Orthorhombic CoNi3Cu4 from first principles

This crystal was modelled from NiFe (Pmma) by replacing Fe by Cu, then replacing 25% of the Ni by Co in an ordered pattern.

How was it computed?
The geometry is from r2SCAN (VASP, 500 eV cutoff) under symmetry constraints. Values from PBEsol (VASP) follow a separate relaxation.

Computing times, on virtual CPUs of a shared Intel Xeon server
Method | k-points | One run
r2SCAN (VASP) | 10×10×10 | not given
PBEsol (VASP) | 10×10×10 | not given
PBEsol+DMFT (w2dynamics) | 8×8×8 | 8.2 min on 16 CPUs
One run is the wall time to compute the 8-atom cell from scratch, at fixed geometry with those k-points, plus any analysis of its bands, orbitals and charges, which differs between methods. DMFT's k-points and times are for primitive cells, which can have fewer atoms, and one run covers its bands and all the iterations of its loop.

r2SCAN tends to overstate a metal's moments. Bulk CoNi3Cu4 was computed with parallel spins. At its relaxed geometry under PBEsol, one antiparallel start ends within 15 meV per magnetic atom, so the true order is left open. That test may not hold for r2SCAN, which finds much larger moments.

Where are the atoms?
The crystal is orthorhombic (Fmm2). Its primitive cell in JSON:
{"lattice_angstrom": [[-4.1063, 2.4587, 0.0], [4.1063, 2.4587, 0.0], [0.0, -2.4587, -4.395]], "species": ["Cu", "Cu", "Cu", "Cu", "Co", "Ni", "Ni", "Ni"], "fractional": [[0.5459, 0.2959, 0.8447], [0.0488, 0.7988, 0.8447], [0.452, 0.702, 0.154], [0.952, 0.202, 0.154], [0.5518, 0.3018, 0.3536], [0.0491, 0.7991, 0.3482], [0.9473, 0.203, 0.6504], [0.453, 0.6973, 0.6504]]}

What does the calculation predict?
Property | Method and value
Formation energy (eV/atom) | r2SCAN gives 0.105, PBEsol gives 0.102
Spin moment per atom (μB) | r2SCAN gives 0.43, PBEsol gives 0.35
Volume per atom (Å³) | r2SCAN gives 11.09, PBEsol gives 10.88

It has no band gap in r2SCAN. Dynamical mean-field theory (PBEsol+DMFT in w2dynamics; U = 7.3 eV and J = 0.88 eV on Co d; U = 8.5 eV and J = 0.93 eV on Ni d) describes the paramagnet at 600 K. Such results depend on U and J. The paramagnet is a metal whose quasiparticles are damped, so its mass enhancement is rough. It has a mass enhancement of 3.5 and unscreened d moments of up to 1.4 μB.

What is known of its stability?
At 0 K, the machine-learned potential PET-OMat-S finds no imaginary vibration in a supercell of 64 atoms. In r2SCAN it is unstable against its elements.